Relaxed structures: LiBiCl2Br2

Sheets with different numbers of (010) layers were taken from layered LiBiCl2Br2, stacked as in the bulk. Indices refer to the conventional cell of the ordered crystal (Cmmm). Each sheet stands free in vacuum, and its atoms and in-plane lattice relaxed.

A sheet of LiBiCl2Br2 (Cmmm), 1 layer, unstable to distortion according to a learned potential, relaxed in PBE+D3(BJ):
6
Lattice="3.9388 0 0 0 8.5823 0 0 0 17.154" pbc="T T F"
Br 0 4.291 6.476
Li 0 0 8.577
Cl 1.969 1.564 8.577
Bi 1.969 4.291 8.577
Cl 1.969 7.018 8.577
Br 0 4.291 10.678

A sheet of LiBiCl2Br2 (Cmmm), 2 layers, relaxed in PBE+D3(BJ):
12
Lattice="3.9805 0 0 0 8.5518 0 0 0 22.7003" pbc="T T F"
Br 0 4.276 6.764
Cl 1.99 1.568 8.788
Bi 1.99 4.276 8.83
Cl 1.99 6.984 8.788
Li 0 0 8.982
Br 0 4.276 10.935
Br 0 0 11.765
Li 0 4.276 13.718
Bi 1.99 0 13.871
Cl 1.99 2.708 13.912
Cl 1.99 5.844 13.912
Br 0 0 15.937

A sheet of LiBiCl2Br2 (Cmmm), 3 layers, relaxed in PBE+D3(BJ):
18
Lattice="3.9933 0 0 0 8.5516 0 0 0 28.2465" pbc="T T F"
Br 0 4.276 7.075
Cl 1.997 1.564 9.093
Bi 1.997 4.276 9.141
Cl 1.997 6.987 9.093
Li 0 0 9.232
Br 0 4.276 11.234
Br 0 0 12.048
Bi 1.997 0 14.123
Cl 1.997 2.696 14.123
Li 0 4.276 14.123
Cl 1.997 5.856 14.123
Br 0 0 16.198
Br 0 4.276 17.013
Li 0 0 19.015
Bi 1.997 4.276 19.105
Cl 1.997 1.564 19.154
Cl 1.997 6.987 19.154
Br 0 4.276 21.171

A sheet of LiBiCl2Br2 (Cmmm), 5 layers, relaxed in PBE+D3(BJ):
30
Lattice="4.0061 0 0 0 8.5485 0 0 0 39.339" pbc="T T F"
Br 0 4.274 7.685
Cl 2.003 1.564 9.698
Bi 2.003 4.274 9.745
Cl 2.003 6.985 9.698
Li 0 0 9.85
Br 0 4.274 11.835
Br 0 0 12.65
Bi 2.003 0 14.726
Cl 2.003 2.698 14.728
Li 0 4.274 14.683
Cl 2.003 5.851 14.728
Br 0 0 16.789
Br 0 4.274 17.601
Li 0 0 19.67
Cl 2.003 1.572 19.67
Bi 2.003 4.274 19.67
Cl 2.003 6.976 19.67
Br 0 4.274 21.738
Br 0 0 22.55
Bi 2.003 0 24.613
Cl 2.003 2.698 24.611
Cl 2.003 5.851 24.611
Li 0 4.274 24.656
Br 0 0 26.689
Br 0 4.274 27.504
Li 0 0 29.489
Cl 2.003 1.564 29.641
Bi 2.003 4.274 29.594
Cl 2.003 6.985 29.641
Br 0 4.274 31.654
